Relaxed structures: Ba2LaNbO6

Biaxial strain was applied to Ba2LaNbO6 in the (001) plane. Positive strain is tensile. The atoms and the rest of the lattice relaxed, so that the only stress is the imposed one.

Ba2LaNbO6 (C2/m), -1.2% biaxial strain in the (001) plane, relaxed in PBEsol (our DFT code):
{"group": "C2/m", "cell": {"a": 10.306, "b": 5.967, "c": 6.154, "beta": 124.31}, "sites": [["Ba", "4i", 0.2449, 0, 0.2356], ["La", "2c", 0, 0, 0.5], ["Nb", "2b", 0, 0.5, 0], ["O", "4i", 0.2256, 0.5, 0.3034], ["O", "8j", 0.0461, 0.2652, 0.8217]]}

Ba2LaNbO6 (C2/m), -1.2% biaxial strain in the (001) plane, relaxed in r2SCAN (our DFT code):
{"group": "C2/m", "cell": {"a": 10.404, "b": 6.02, "c": 6.193, "beta": 124.43}, "sites": [["Ba", "4i", 0.2453, 0, 0.2374], ["La", "2c", 0, 0, 0.5], ["Nb", "2b", 0, 0.5, 0], ["O", "4i", 0.2255, 0.5, 0.2982], ["O", "8j", 0.0426, 0.2665, 0.8185]]}

Ba2LaNbO6 (C2/m), -1.2% biaxial strain in the (001) plane, relaxed in PBE (SIESTA):
{"group": "C2/m", "cell": {"a": 10.481, "b": 6.063, "c": 6.235, "beta": 124.36}, "sites": [["Ba", "4i", 0.2449, 0, 0.2362], ["La", "2c", 0, 0, 0.5], ["Nb", "2b", 0, 0.5, 0], ["O", "4i", 0.226, 0.5, 0.2973], ["O", "8j", 0.0419, 0.2661, 0.8171]]}

Ba2LaNbO6 (C2/m), -2.4% biaxial strain in the (001) plane, relaxed in PBEsol (our DFT code):
{"group": "C2/m", "cell": {"a": 10.181, "b": 5.895, "c": 6.18, "beta": 123.56}, "sites": [["Ba", "4i", 0.2426, 0, 0.2329], ["La", "2c", 0, 0, 0.5], ["Nb", "2b", 0, 0.5, 0], ["O", "4i", 0.2247, 0.5, 0.3022], ["O", "8j", 0.0481, 0.263, 0.8243]]}

Ba2LaNbO6 (C2/m), -2.4% biaxial strain in the (001) plane, relaxed in r2SCAN (our DFT code):
{"group": "C2/m", "cell": {"a": 10.278, "b": 5.947, "c": 6.218, "beta": 123.69}, "sites": [["Ba", "4i", 0.243, 0, 0.2344], ["La", "2c", 0, 0, 0.5], ["Nb", "2b", 0, 0.5, 0], ["O", "4i", 0.2247, 0.5, 0.2973], ["O", "8j", 0.0447, 0.2643, 0.8213]]}

Ba2LaNbO6 (C2/m), -2.4% biaxial strain in the (001) plane, relaxed in PBE (SIESTA):
{"group": "C2/m", "cell": {"a": 10.354, "b": 5.989, "c": 6.259, "beta": 123.63}, "sites": [["Ba", "4i", 0.2426, 0, 0.233], ["La", "2c", 0, 0, 0.5], ["Nb", "2b", 0, 0.5, 0], ["O", "4i", 0.2252, 0.5, 0.2966], ["O", "8j", 0.044, 0.264, 0.8199]]}

Ba2LaNbO6 (C2/m), -3.6% biaxial strain in the (001) plane, relaxed in PBEsol (our DFT code):
{"group": "C2/m", "cell": {"a": 10.056, "b": 5.823, "c": 6.206, "beta": 122.82}, "sites": [["Ba", "4i", 0.2404, 0, 0.2307], ["La", "2c", 0, 0, 0.5], ["Nb", "2b", 0, 0.5, 0], ["O", "4i", 0.2238, 0.5, 0.301], ["O", "8j", 0.0499, 0.2608, 0.8266]]}

Ba2LaNbO6 (C2/m), -3.6% biaxial strain in the (001) plane, relaxed in r2SCAN (our DFT code):
{"group": "C2/m", "cell": {"a": 10.151, "b": 5.873, "c": 6.243, "beta": 122.96}, "sites": [["Ba", "4i", 0.2409, 0, 0.232], ["La", "2c", 0, 0, 0.5], ["Nb", "2b", 0, 0.5, 0], ["O", "4i", 0.2239, 0.5, 0.2964], ["O", "8j", 0.0468, 0.2622, 0.8239]]}

Ba2LaNbO6 (C2/m), -3.6% biaxial strain in the (001) plane, relaxed in PBE (SIESTA):
{"group": "C2/m", "cell": {"a": 10.226, "b": 5.916, "c": 6.284, "beta": 122.9}, "sites": [["Ba", "4i", 0.2403, 0, 0.2301], ["La", "2c", 0, 0, 0.5], ["Nb", "2b", 0, 0.5, 0], ["O", "4i", 0.2244, 0.5, 0.2956], ["O", "8j", 0.0458, 0.2619, 0.8223]]}

Ba2LaNbO6 (C2/m), -3.6% biaxial strain in the (001) plane, other dimensions held, relaxed in PBEsol (our DFT code):
{"group": "C2/m", "cell": {"a": 10.056, "b": 5.823, "c": 6.06, "beta": 124.05}, "sites": [["Ba", "4i", 0.2453, 0, 0.2382], ["La", "2c", 0, 0, 0.5], ["Nb", "2b", 0, 0.5, 0], ["O", "4i", 0.2257, 0.5, 0.3094], ["O", "8j", 0.0502, 0.2628, 0.8255]]}

Ba2LaNbO6 (C2/m), -3.6% biaxial strain in the (001) plane, other dimensions held, relaxed in r2SCAN (our DFT code):
{"group": "C2/m", "cell": {"a": 10.151, "b": 5.873, "c": 6.099, "beta": 124.15}, "sites": [["Ba", "4i", 0.2455, 0, 0.2393], ["La", "2c", 0, 0, 0.5], ["Nb", "2b", 0, 0.5, 0], ["O", "4i", 0.2256, 0.5, 0.3047], ["O", "8j", 0.047, 0.2641, 0.8226]]}

Ba2LaNbO6 (C2/m), -3.6% biaxial strain in the (001) plane, other dimensions held, relaxed in PBE (SIESTA):
{"group": "C2/m", "cell": {"a": 10.226, "b": 5.916, "c": 6.14, "beta": 124.06}, "sites": [["Ba", "4i", 0.245, 0, 0.2382], ["La", "2c", 0, 0, 0.5], ["Nb", "2b", 0, 0.5, 0], ["O", "4i", 0.226, 0.5, 0.3038], ["O", "8j", 0.0462, 0.2638, 0.8211]]}
